Relaxed structures: SnCd2S2Se

Biaxial strain was applied to SnCd2S2Se in the (110) plane. Positive strain is tensile. The atoms and the rest of the lattice relaxed, so that the only stress is the imposed one.

SnCd2S2Se (I4mm), relaxed in r2SCAN (VASP):
{"group": "I4mm", "cell": {"a": 4.007, "c": 16.907}, "sites": [["Cd", "2a", 0, 0, 0.0016], ["Cd", "2a", 0, 0, 0.6688], ["S", "2a", 0, 0, 0.166], ["S", "2a", 0, 0, 0.8301], ["Se", "2a", 0, 0, 0.5064], ["Sn", "2a", 0, 0, 0.3271]]}

SnCd2S2Se (I4mm), -0.75% biaxial strain in the (110) plane, relaxed in r2SCAN (VASP):
{"group": "Fmm2", "cell": {"a": 5.624, "b": 5.692, "c": 16.783}, "sites": [["Cd", "4a", 0, 0, 0.0014], ["Cd", "4a", 0, 0, 0.669], ["S", "4a", 0, 0, 0.1655], ["S", "4a", 0, 0, 0.8305], ["Se", "4a", 0, 0, 0.5061], ["Sn", "4a", 0, 0, 0.3275]]}

SnCd2S2Se (I4mm), -0.75% biaxial strain in the (110) plane, relaxed in PBEsol (VASP):
{"group": "Fmm2", "cell": {"a": 5.561, "b": 5.63, "c": 16.604}, "sites": [["Cd", "4a", 0, 0, 0.0011], ["Cd", "4a", 0, 0, 0.6693], ["S", "4a", 0, 0, 0.1651], ["S", "4a", 0, 0, 0.8312], ["Se", "4a", 0, 0, 0.505], ["Sn", "4a", 0, 0, 0.3283]]}

SnCd2S2Se (I4mm), +0.75% biaxial strain in the (110) plane, relaxed in r2SCAN (VASP):
{"group": "Fmm2", "cell": {"a": 5.642, "b": 5.709, "c": 17.037}, "sites": [["Cd", "4a", 0, 0, 0.3314], ["Cd", "4a", 0, 0, 0.9982], ["S", "4a", 0, 0, 0.1705], ["S", "4a", 0, 0, "5/6"], ["Se", "4a", 0, 0, 0.4932], ["Sn", "4a", 0, 0, 0.6734]]}

SnCd2S2Se (I4mm), +0.75% biaxial strain in the (110) plane, relaxed in PBEsol (VASP):
{"group": "Fmm2", "cell": {"a": 5.578, "b": 5.645, "c": 16.855}, "sites": [["Cd", "4a", 0, 0, 0.3311], ["Cd", "4a", 0, 0, 0.9983], ["S", "4a", 0, 0, 0.1696], ["S", "4a", 0, 0, 0.834], ["Se", "4a", 0, 0, 0.4946], ["Sn", "4a", 0, 0, 0.6723]]}

SnCd2S2Se (I4mm), +1.5% biaxial strain in the (110) plane, relaxed in r2SCAN (VASP):
{"group": "Fmm2", "cell": {"a": 5.617, "b": 5.752, "c": 17.164}, "sites": [["Cd", "4a", 0, 0, 0.3315], ["Cd", "4a", 0, 0, 0.9983], ["S", "4a", 0, 0, 0.1711], ["S", "4a", 0, 0, 0.8325], ["Se", "4a", 0, 0, 0.4925], ["Sn", "4a", 0, 0, 0.6741]]}

SnCd2S2Se (I4mm), +1.5% biaxial strain in the (110) plane, relaxed in PBEsol (VASP):
{"group": "Fmm2", "cell": {"a": 5.553, "b": 5.688, "c": 16.98}, "sites": [["Cd", "4a", 0, 0, 0.3314], ["Cd", "4a", 0, 0, 0.998], ["S", "4a", 0, 0, 0.1702], ["S", "4a", 0, 0, 0.8334], ["Se", "4a", 0, 0, 0.4944], ["Sn", "4a", 0, 0, 0.6727]]}

SnCd2S2Se (I4mm), +1.5% biaxial strain in the (110) plane, other dimensions held, relaxed in r2SCAN (VASP):
{"group": "Fmm2", "cell": {"a": 5.667, "b": 5.752, "c": 17.164}, "sites": [["Cd", "4a", 0, 0, 0.3314], ["Cd", "4a", 0, 0, 0.9977], ["S", "4a", 0, 0, 0.1714], ["S", "4a", 0, 0, 0.8328], ["Se", "4a", 0, 0, 0.4924], ["Sn", "4a", 0, 0, 0.6743]]}

SnCd2S2Se (I4mm), +1.5% biaxial strain in the (110) plane, other dimensions held, relaxed in PBEsol (VASP):
{"group": "Fmm2", "cell": {"a": 5.603, "b": 5.688, "c": 16.98}, "sites": [["Cd", "4a", 0, 0, 0.3313], ["Cd", "4a", 0, 0, 0.9978], ["S", "4a", 0, 0, 0.1703], ["S", "4a", 0, 0, 0.8336], ["Se", "4a", 0, 0, 0.4942], ["Sn", "4a", 0, 0, 0.6728]]}
